Crystal record: Hg2SiGeSe2 (Pc)

This crystal was built from HgGeSe (Pmn21) by replacing 50% of the Ge by Si in an ordered pattern.

How was it computed?
Our DFT code relaxed the cell in PBEsol, with our DFT code's soft PAW datasets, plane waves to 420 eV, Gaussian smearing of 0.02 eV. A copy was also relaxed with r2SCAN (our DFT code), the hybrid HSE03 (our DFT code) and vdW-DF2 (VASP).

Computing times, on virtual CPUs of a shared AMD EPYC server
Method | k-points | One run
PBEsol (our DFT code) | 5×5×4 | 2.8 min on 1 CPU
vdW-DF2 (VASP) | 5×5×4 | not given
r2SCAN (our DFT code) | 5×5×4 | 3 min on 1 CPU
HSE06 (VASP) | 3×3×2 | not given
HSE03 (our DFT code) | 3×3×2 | 2.4 min on 2 CPUs
One run is the wall time to compute the 12-atom cell from scratch, at fixed geometry with those k-points, plus any analysis of its bands, orbitals and charges, which differs between methods. Semilocal runs correct the energies, forces and stresses of HSE03 (our DFT code) for a coarse k-mesh, and a single run's time leaves them out.

Spin-orbit coupling is left out of the properties listed below, though the crystal holds Hg. HSE03 is the screened hybrid HSE with about the range that was first printed for it, which is shorter than HSE06's. vdW-DF2 is the second nonlocal van der Waals functional, made for molecules. vdW-DF2 typically makes a semiconductor's gap 1.0 eV too narrow.

Where are the atoms?
Monoclinic, Pc (No. 7), with a = 6.533 Å, b = 7.093 Å, c = 6.508 Å, β = 112.9°
Si 2a (0.746, 0.618, 0.250)
Ge 2a (0.249, 0.361, 0.254)
Se 2a (0.974, 0.621, 0.017), 2a (0.492, 0.375, 0.015)
Hg 2a (0.989, 0.053, 0.974), 2a (0.502, 0.054, 0.537)

What does the calculation predict?
Property | PBEsol | r2SCAN | HSE03 | vdW-DF2
Band gap (eV) | 0.00 | 0.29 | n/a | 0.81
Formation energy (eV/atom) | −0.053 | −0.024 | n/a | −0.085
Volume per atom (Å³) | 23.16 | 26.71 | 27.54 | 33.02
Harmonic-mean electron mass (m_e) | n/a | n/a | n/a | 0.433
Harmonic-mean hole mass (m_e) | n/a | n/a | n/a | 0.59

It has no band gap in PBEsol. The machine-learned potential SevenNet-0+D3(BJ) has no result, as it relaxes the crystal to another structure.

What is known of its stability?
At 0 K, PBEsol finds it unstable against strain, though vdW-DF2 finds no imaginary vibration at the zone centre.